Relaxed structures: ScZrN2

In ScZrN2, one N atom in 14 was replaced by C, O or As. All runs used one cell of 28 atoms, in which the atoms and the lattice relaxed.

ScZrN2 (R-3m), relaxed in PBEsol:
{"group": "R-3m", "cell": {"a": 3.187, "c": 15.631}, "sites": [["N", "6c", 0, 0, 0.2502], ["Sc", "3a", 0, 0, 0], ["Zr", "3b", 0, 0, 0.5]]}

ScZrN2 (R-3m), relaxed in r2SCAN+D3(BJ)-ATM:
{"group": "R-3m", "cell": {"a": 3.202, "c": 15.711}, "sites": [["N", "6c", 0, 0, 0.2502], ["Sc", "3a", 0, 0, 0], ["Zr", "3b", 0, 0, 0.5]]}

ScZrN2 (R-3m), relaxed in HSE06:
{"group": "R-3m", "cell": {"a": 3.195, "c": 15.7}, "sites": [["N", "6c", 0, 0, 0.2502], ["Sc", "3a", 0, 0, 0], ["Zr", "3b", 0, 0, 0.5]]}

ScZrN2 (R-3m), relaxed in HISS:
{"group": "R-3m", "cell": {"a": 3.19, "c": 15.676}, "sites": [["N", "6c", 0, 0, 0.2501], ["Sc", "3a", 0, 0, 0], ["Zr", "3b", 0, 0, 0.5]]}

C substituting for N in ScZrN2 (R-3m), 1 in 14, relaxed in r2SCAN:
{"group": "R3", "cell": {"a": 8.517, "c": 15.775}, "sites": [["C", "3a", 0, 0, 0.6779], ["N", "3a", 0, 0, 0.1787], ["N", "9b", 0.0464, 0.8104, 0.3451], ["N", "9b", 0.0495, 0.8106, 0.8458], ["N", "9b", 0.1433, 0.4278, 0.1784], ["N", "9b", 0.1436, 0.4309, 0.6784], ["Sc", "3a", 0, 0, 0.4287], ["Sc", "9b", 0.0471, 0.8093, 0.0952], ["Sc", "9b", 0.1429, 0.4278, 0.4284], ["Zr", "3a", 0, 0, 0.9279], ["Zr", "9b", 0.0478, 0.8111, 0.5958], ["Zr", "9b", 0.1428, 0.4285, 0.9285]]}

C substituting for N in ScZrN2 (R-3m), 1 in 14, relaxed in PBEsol:
{"group": "R3", "cell": {"a": 8.454, "c": 15.658}, "sites": [["C", "3a", 0, 0, 0.3219], ["N", "3a", 0, 0, 0.8215], ["N", "9b", 0.0462, 0.2361, 0.9881], ["N", "9b", 0.0488, 0.2388, 0.4883], ["N", "9b", 0.1436, 0.7132, 0.3214], ["N", "9b", 0.1438, 0.716, 0.8211], ["Sc", "3a", 0, 0, 0.5713], ["Sc", "9b", 0.0484, 0.2392, 0.2381], ["Sc", "9b", 0.1426, 0.7138, 0.5715], ["Zr", "3a", 0, 0, 0.072], ["Zr", "9b", 0.0476, 0.2381, 0.7381], ["Zr", "9b", 0.1439, 0.7145, 0.071]]}

C substituting for N in ScZrN2 (R-3m), 1 in 14, relaxed in r2SCAN+D3(BJ)-ATM:
{"group": "R3", "cell": {"a": 8.497, "c": 15.738}, "sites": [["C", "3a", 0, 0, 0.322], ["N", "3a", 0, 0, 0.8214], ["N", "9b", 0.046, 0.2358, 0.9882], ["N", "9b", 0.0489, 0.2389, 0.4883], ["N", "9b", 0.1437, 0.713, 0.3215], ["N", "9b", 0.1439, 0.7162, 0.8209], ["Sc", "3a", 0, 0, 0.5713], ["Sc", "9b", 0.0484, 0.2389, 0.2382], ["Sc", "9b", 0.1426, 0.7138, 0.5715], ["Zr", "3a", 0, 0, 0.0721], ["Zr", "9b", 0.0476, 0.2381, 0.7381], ["Zr", "9b", 0.1443, 0.7145, 0.0709]]}

C substituting for N in ScZrN2 (R-3m), 1 in 14, relaxed in HSE06:
{"group": "R3", "cell": {"a": 8.481, "c": 15.724}, "sites": [["C", "3a", 0, 0, 0.3221], ["N", "3a", 0, 0, 0.8214], ["N", "9b", 0.046, 0.2357, 0.9883], ["N", "9b", 0.0489, 0.2389, 0.4883], ["N", "9b", 0.1438, 0.713, 0.3216], ["N", "9b", 0.1439, 0.7162, 0.8208], ["Sc", "3a", 0, 0, 0.5713], ["Sc", "9b", 0.0484, 0.2389, 0.2383], ["Sc", "9b", 0.1426, 0.7138, 0.5715], ["Zr", "3a", 0, 0, 0.0721], ["Zr", "9b", 0.0476, 0.2381, 0.7382], ["Zr", "9b", 0.1445, 0.7145, 0.0709]]}

C substituting for N in ScZrN2 (R-3m), 1 in 14, relaxed in HISS:
{"group": "R3", "cell": {"a": 8.467, "c": 15.698}, "sites": [["C", "3a", 0, 0, 0.0364], ["N", "3a", 0, 0, 0.5356], ["N", "9b", 0.0459, 0.2355, 0.7027], ["N", "9b", 0.0489, 0.239, 0.2026], ["N", "9b", 0.1438, 0.7129, 0.036], ["N", "9b", 0.1439, 0.7163, 0.5349], ["Sc", "3a", 0, 0, 0.2855], ["Sc", "9b", 0.0484, 0.2387, 0.9526], ["Sc", "9b", 0.1426, 0.7138, 0.2857], ["Zr", "3a", 0, 0, 0.7864], ["Zr", "9b", 0.0475, 0.2381, 0.4525], ["Zr", "9b", 0.1447, 0.7145, 0.7851]]}

O substituting for N in ScZrN2 (R-3m), 1 in 14, relaxed in r2SCAN:
{"group": "R3", "cell": {"a": 8.487, "c": 15.747}, "sites": [["N", "3a", 0, 0, 0.1784], ["N", "9b", 0.0464, 0.809, 0.8441], ["N", "9b", 0.0487, 0.8087, 0.3458], ["N", "9b", 0.1419, 0.4264, 0.6788], ["N", "9b", 0.1433, 0.4293, 0.1785], ["O", "3a", 0, 0, 0.6797], ["Sc", "3a", 0, 0, 0.4279], ["Sc", "9b", 0.0474, 0.8098, 0.095], ["Sc", "9b", 0.1384, 0.4244, 0.4304], ["Zr", "3a", 0, 0, 0.9292], ["Zr", "9b", 0.0472, 0.8037, 0.5934], ["Zr", "9b", 0.143, 0.4288, 0.9288]]}

O substituting for N in ScZrN2 (R-3m), 1 in 14, relaxed in PBEsol:
{"group": "R3", "cell": {"a": 8.426, "c": 15.632}, "sites": [["N", "3a", 0, 0, 0.8217], ["N", "9b", 0.0472, 0.2375, 0.4883], ["N", "9b", 0.0488, 0.24, 0.9878], ["N", "9b", 0.1421, 0.7152, 0.3208], ["N", "9b", 0.1424, 0.7132, 0.8225], ["O", "3a", 0, 0, 0.3201], ["Sc", "3a", 0, 0, 0.572], ["Sc", "9b", 0.0473, 0.2421, 0.2364], ["Sc", "9b", 0.143, 0.7141, 0.5716], ["Zr", "3a", 0, 0, 0.0708], ["Zr", "9b", 0.0475, 0.2378, 0.7379], ["Zr", "9b", 0.1378, 0.714, 0.0732]]}

O substituting for N in ScZrN2 (R-3m), 1 in 14, relaxed in r2SCAN+D3(BJ)-ATM:
{"group": "R3", "cell": {"a": 8.467, "c": 15.71}, "sites": [["N", "3a", 0, 0, 0.8217], ["N", "9b", 0.0473, 0.2373, 0.4882], ["N", "9b", 0.0489, 0.2403, 0.9878], ["N", "9b", 0.1421, 0.7153, 0.3208], ["N", "9b", 0.1424, 0.7131, 0.8226], ["O", "3a", 0, 0, 0.3201], ["Sc", "3a", 0, 0, 0.5721], ["Sc", "9b", 0.0473, 0.2422, 0.2363], ["Sc", "9b", 0.1431, 0.7141, 0.5717], ["Zr", "3a", 0, 0, 0.0708], ["Zr", "9b", 0.0476, 0.2379, 0.7379], ["Zr", "9b", 0.1372, 0.7139, 0.0732]]}

O substituting for N in ScZrN2 (R-3m), 1 in 14, relaxed in HSE06:
{"group": "R3", "cell": {"a": 8.451, "c": 15.695}, "sites": [["N", "3a", 0, 0, 0.1783], ["N", "9b", 0.0464, 0.8091, 0.8439], ["N", "9b", 0.0487, 0.8086, 0.3461], ["N", "9b", 0.1416, 0.426, 0.6788], ["N", "9b", 0.1436, 0.4296, 0.1786], ["O", "3a", 0, 0, 0.6795], ["Sc", "3a", 0, 0, 0.4276], ["Sc", "9b", 0.0474, 0.8099, 0.095], ["Sc", "9b", 0.1383, 0.4242, 0.4306], ["Zr", "3a", 0, 0, 0.9292], ["Zr", "9b", 0.047, 0.8031, 0.5934], ["Zr", "9b", 0.1432, 0.4287, 0.9288]]}

O substituting for N in ScZrN2 (R-3m), 1 in 14, relaxed in HISS:
{"group": "R3", "cell": {"a": 8.435, "c": 15.674}, "sites": [["N", "3a", 0, 0, 0.6069], ["N", "9b", 0.0464, 0.8092, 0.2723], ["N", "9b", 0.0488, 0.8086, 0.7747], ["N", "9b", 0.1415, 0.4257, 0.1074], ["N", "9b", 0.1439, 0.4298, 0.6073], ["O", "3a", 0, 0, 0.1079], ["Sc", "3a", 0, 0, 0.8561], ["Sc", "9b", 0.0473, 0.8099, 0.5235], ["Sc", "9b", 0.1383, 0.4242, 0.8592], ["Zr", "3a", 0, 0, 0.3577], ["Zr", "9b", 0.0469, 0.8028, 0.022], ["Zr", "9b", 0.1433, 0.4286, 0.3573]]}

As substituting for N in ScZrN2 (R-3m), 1 in 14, relaxed in r2SCAN:
{"group": "R3", "cell": {"a": 8.636, "c": 15.989}, "sites": [["As", "3a", 0, 0, 0.3155], ["N", "3a", 0, 0, 0.8207], ["N", "9b", 0.0424, 0.2321, 0.9886], ["N", "9b", 0.0542, 0.24, 0.4881], ["N", "9b", 0.1443, 0.7105, 0.3222], ["N", "9b", 0.1456, 0.7215, 0.8213], ["Sc", "3a", 0, 0, 0.5719], ["Sc", "9b", 0.0487, 0.2601, 0.2329], ["Sc", "9b", 0.1415, 0.7096, 0.5729], ["Zr", "3a", 0, 0, 0.0718], ["Zr", "9b", 0.0445, 0.2358, 0.7374], ["Zr", "9b", 0.128, 0.7147, 0.0766]]}

As substituting for N in ScZrN2 (R-3m), 1 in 14, relaxed in PBEsol:
{"group": "R3", "cell": {"a": 8.571, "c": 15.861}, "sites": [["As", "3a", 0, 0, 0.3149], ["N", "3a", 0, 0, 0.821], ["N", "9b", 0.0427, 0.2326, 0.9886], ["N", "9b", 0.0542, 0.2396, 0.4879], ["N", "9b", 0.144, 0.7107, 0.3221], ["N", "9b", 0.1461, 0.7214, 0.8217], ["Sc", "3a", 0, 0, 0.5718], ["Sc", "9b", 0.0493, 0.261, 0.233], ["Sc", "9b", 0.1415, 0.7096, 0.5728], ["Zr", "3a", 0, 0, 0.072], ["Zr", "9b", 0.0446, 0.2358, 0.7375], ["Zr", "9b", 0.1283, 0.7152, 0.0765]]}

As substituting for N in ScZrN2 (R-3m), 1 in 14, relaxed in r2SCAN+D3(BJ)-ATM:
{"group": "R3", "cell": {"a": 8.614, "c": 15.949}, "sites": [["As", "3a", 0, 0, 0.1131], ["N", "3a", 0, 0, 0.6077], ["N", "9b", 0.0438, 0.8109, 0.7731], ["N", "9b", 0.0548, 0.8123, 0.2738], ["N", "9b", 0.1436, 0.4345, 0.1066], ["N", "9b", 0.1477, 0.4268, 0.6071], ["Sc", "3a", 0, 0, 0.8567], ["Sc", "9b", 0.0429, 0.8082, 0.5224], ["Sc", "9b", 0.1221, 0.4065, 0.8623], ["Zr", "3a", 0, 0, 0.3567], ["Zr", "9b", 0.0482, 0.7948, 0.0187], ["Zr", "9b", 0.1419, 0.4308, 0.3578]]}

As substituting for N in ScZrN2 (R-3m), 1 in 14, relaxed in HSE06:
{"group": "R3", "cell": {"a": 8.598, "c": 15.94}, "sites": [["As", "3a", 0, 0, 0.113], ["N", "3a", 0, 0, 0.6079], ["N", "9b", 0.0438, 0.811, 0.773], ["N", "9b", 0.0547, 0.8121, 0.2738], ["N", "9b", 0.1436, 0.4345, 0.1067], ["N", "9b", 0.1475, 0.4266, 0.607], ["Sc", "3a", 0, 0, 0.8567], ["Sc", "9b", 0.0429, 0.8081, 0.5223], ["Sc", "9b", 0.122, 0.4065, 0.8624], ["Zr", "3a", 0, 0, 0.3568], ["Zr", "9b", 0.0481, 0.7945, 0.0187], ["Zr", "9b", 0.1418, 0.4308, 0.3578]]}

As substituting for N in ScZrN2 (R-3m), 1 in 14, relaxed in HISS:
{"group": "R3", "cell": {"a": 8.582, "c": 15.915}, "sites": [["As", "3a", 0, 0, 0.113], ["N", "3a", 0, 0, 0.6079], ["N", "9b", 0.0437, 0.8112, 0.773], ["N", "9b", 0.0546, 0.8119, 0.274], ["N", "9b", 0.1437, 0.4347, 0.1067], ["N", "9b", 0.1473, 0.4265, 0.6069], ["Sc", "3a", 0, 0, 0.8568], ["Sc", "9b", 0.0429, 0.808, 0.5223], ["Sc", "9b", 0.1224, 0.4069, 0.8624], ["Zr", "3a", 0, 0, 0.3566], ["Zr", "9b", 0.0483, 0.7949, 0.0188], ["Zr", "9b", 0.1416, 0.4307, 0.3578]]}
